Relaxed structures: In4Ga4SSe7

In In4Ga4SSe7 at 2 GPa, every In atom was replaced by K, Au or Tl. Each began in the structure of In4Ga4SSe7, and the atoms and the lattice relaxed at 2 GPa within its symmetry.

K4Ga4SSe7 (P3m1), at 2 GPa, relaxed in PBE+D3(BJ) (VASP):
{"group": "P3m1", "cell": {"a": 3.805, "c": 34.46}, "sites": [["Ga", "1a", 0, 0, 0.0397], ["Ga", "1a", 0, 0, 0.4374], ["Ga", "1a", 0, 0, 0.9688], ["Ga", "1c", "2/3", "1/3", 0.1861], ["K", "1a", 0, 0, 0.5296], ["K", "1c", "2/3", "1/3", 0.2787], ["K", "1c", "2/3", "1/3", 0.7126], ["K", "1c", "2/3", "1/3", 0.8217], ["S", "1b", "1/3", "2/3", 0.8759], ["Se", "1b", "1/3", "2/3", 0.151], ["Se", "1b", "1/3", "2/3", 0.3418], ["Se", "1b", "1/3", "2/3", 0.6488], ["Se", "1c", "2/3", "1/3", 0.0732], ["Se", "1c", "2/3", "1/3", 0.4029], ["Se", "1c", "2/3", "1/3", 0.5957], ["Se", "1c", "2/3", "1/3", 0.9361]]}

Au4Ga4SSe7 (P3m1), at 2 GPa, relaxed in PBE+D3(BJ) (VASP):
{"group": "P3m1", "cell": {"a": 3.865, "c": 28.968}, "sites": [["Au", "1a", 0, 0, 0.5476], ["Au", "1c", "2/3", "1/3", 0.295], ["Au", "1c", "2/3", "1/3", 0.7058], ["Au", "1c", "2/3", "1/3", 0.7996], ["Ga", "1a", 0, 0, 0.0372], ["Ga", "1a", 0, 0, 0.4628], ["Ga", "1a", 0, 0, 0.9533], ["Ga", "1c", "2/3", "1/3", 0.2102], ["S", "1b", "1/3", "2/3", 0.8165], ["Se", "1b", "1/3", "2/3", 0.1713], ["Se", "1b", "1/3", "2/3", 0.3332], ["Se", "1b", "1/3", "2/3", 0.6668], ["Se", "1c", "2/3", "1/3", 0.0756], ["Se", "1c", "2/3", "1/3", 0.4239], ["Se", "1c", "2/3", "1/3", 0.586], ["Se", "1c", "2/3", "1/3", 0.9153]]}

Tl4Ga4SSe7 (P3m1), at 2 GPa, relaxed in PBE+D3(BJ) (VASP):
{"group": "P3m1", "cell": {"a": 3.874, "c": 31.279}, "sites": [["Ga", "1a", 0, 0, 0.0405], ["Ga", "1a", 0, 0, 0.4522], ["Ga", "1a", 0, 0, 0.9629], ["Ga", "1c", "2/3", "1/3", 0.2008], ["S", "1b", "1/3", "2/3", 0.8438], ["Se", "1b", "1/3", "2/3", 0.1655], ["Se", "1b", "1/3", "2/3", 0.3314], ["Se", "1b", "1/3", "2/3", 0.6652], ["Se", "1c", "2/3", "1/3", 0.0764], ["Se", "1c", "2/3", "1/3", 0.4169], ["Se", "1c", "2/3", "1/3", 0.5828], ["Se", "1c", "2/3", "1/3", 0.9279], ["Tl", "1a", 0, 0, 0.5355], ["Tl", "1c", "2/3", "1/3", 0.2841], ["Tl", "1c", "2/3", "1/3", 0.7122], ["Tl", "1c", "2/3", "1/3", 0.8022]]}
